Relaxed structures: TiMoSe4

In TiMoSe4, one Se atom in 16 (next to 3 Mo) was replaced by S, As or I. All runs used one cell of 24 atoms, in which the atoms and the lattice relaxed.

S substituting for Se (next to 3 Mo) in TiMoSe4 (P-6m2), 1 in 16, relaxed in PBE+D3(BJ) (VASP):
{"group": "P3m1", "cell": {"a": 6.693, "c": 12.466}, "sites": [["Mo", "1b", "1/3", "2/3", 0.0017], ["Mo", "3d", 0.3292, 0.1646, 0.0017], ["S", "1a", 0, 0, 0.1206], ["Se", "1a", 0, 0, 0.8666], ["Se", "1b", "1/3", "2/3", 0.3683], ["Se", "1b", "1/3", "2/3", 0.6312], ["Se", "3d", 0.3329, 0.1664, 0.3679], ["Se", "3d", 0.3334, 0.1667, 0.6312], ["Se", "3d", 0.5, 0.0001, 0.1338], ["Se", "3d", 0.5003, 0.0005, 0.8698], ["Ti", "1a", 0, 0, 0.4997], ["Ti", "3d", 0.5001, 0.0003, 0.4995]]}

As substituting for Se (next to 3 Mo) in TiMoSe4 (P-6m2), 1 in 16, relaxed in PBE+D3(BJ) (VASP):
{"group": "P3m1", "cell": {"a": 6.735, "c": 12.315}, "sites": [["As", "1a", 0, 0, 0.1345], ["Mo", "1b", "1/3", "2/3", 0.0023], ["Mo", "3d", 0.3344, 0.1672, 0.0018], ["Se", "1a", 0, 0, 0.8698], ["Se", "1b", "1/3", "2/3", 0.3652], ["Se", "1b", "1/3", "2/3", 0.6299], ["Se", "3d", 0.0019, 0.5009, 0.8684], ["Se", "3d", 0.3303, 0.1652, 0.3659], ["Se", "3d", 0.3349, 0.1675, 0.631], ["Se", "3d", 0.5002, 0.0005, 0.1343], ["Ti", "1a", 0, 0, 0.5018], ["Ti", "3d", 0.5001, 0.0002, 0.4975]]}

I substituting for Se (next to 3 Mo) in TiMoSe4 (P-6m2), 1 in 16, relaxed in PBE+D3(BJ) (VASP):
{"group": "P3m1", "cell": {"a": 6.73, "c": 12.55}, "sites": [["I", "1a", 0, 0, 0.1485], ["Mo", "1b", "1/3", "2/3", 0.9966], ["Mo", "3d", 0.3384, 0.1692, 0.9977], ["Se", "1a", 0, 0, 0.8686], ["Se", "1b", "1/3", "2/3", 0.3702], ["Se", "1b", "1/3", "2/3", 0.6316], ["Se", "3d", 0.0008, 0.5004, 0.1292], ["Se", "3d", 0.333, 0.1665, 0.6308], ["Se", "3d", 0.3349, 0.1674, 0.3708], ["Se", "3d", 0.5006, 0.0011, 0.8647], ["Ti", "1a", 0, 0, 0.5005], ["Ti", "3d", 0.0011, 0.5006, 0.5014]]}
